Triclinic Be2Si2PSbAs2 from first principles

This crystal was built from Be2Ge2PAs3 (C2) by replacing 33.3% of the As by Sb in an ordered pattern, then rearranging the Be and Ge atoms into a pattern of space group P1, then replacing Ge by Si.

How was it computed?
r2SCAN: meta-GGA DFT (VASP), gave the structure
HSE06: hybrid DFT (VASP), at the r2SCAN geometry

Computing times, on virtual CPUs of a shared Intel Xeon server
Method | k-points | One run
r2SCAN (VASP) | 4×4×4 | not given
r2SCAN (GPAW) | 4×4×4 | 15 min on 8 CPUs
rSCAN (VASP) | 4×4×4 | not given
HSE06 (VASP) | 2×2×2 | not given
B1WC (VASP) | 2×2×2 | not given
One run is the wall time to compute the 16-atom cell from scratch, at fixed geometry with those k-points, plus any analysis of its bands, orbitals and charges, which differs between methods.

Spin-orbit coupling is left out of the properties listed below, though the crystal holds Sb. The formation energy's elemental references include orthorhombic P.

Where are the atoms?
Triclinic, P1 (No. 1), with a = 6.590 Å, b = 6.609 Å, c = 7.640 Å, α = 89.9°, β = 89.9°, γ = 70.9°
Si (0.503, 0.768, 0.365), (0.968, 0.267, 0.876), (0.013, 0.238, 0.366), (0.995, 0.753, 0.607)
Be (0.515, 0.245, 0.647), (0.989, 0.744, 0.141), (0.539, 0.719, 0.876), (0.506, 0.236, 0.093)
P (0.613, 0.378, 0.872), (0.130, 0.869, 0.363)
Sb (0.146, 0.860, 0.885), (0.605, 0.360, 0.368)
As (0.140, 0.380, 0.118), (0.618, 0.881, 0.632), (0.634, 0.879, 0.111), (0.142, 0.368, 0.624)

What is known of its stability?
At 0 K, the machine-learned potential MACE-MPA-0 finds no imaginary vibration at the zone centre.

What does the calculation predict?
Method | Band gap (eV) | Formation energy (eV/atom) | Volume per atom (Å³) | Harmonic-mean electron mass (m_e)
r2SCAN | 0.51 | −0.187 | 19.66 | 0.191
HSE06 | 0.90 | n/a | n/a | n/a

In r2SCAN the gap is direct in this ordered cell; the valence edge is mainly As p, Sb p and P p; the conduction edge is mainly Si s and As s. SOGGA11 typically makes a semiconductor's gap 1.0 eV too narrow. SOGGA11 in the program VASP disagrees on the band gap, giving 0.08 eV. PBEsol in the program VASP disagrees on the band gap, giving 0.23 eV.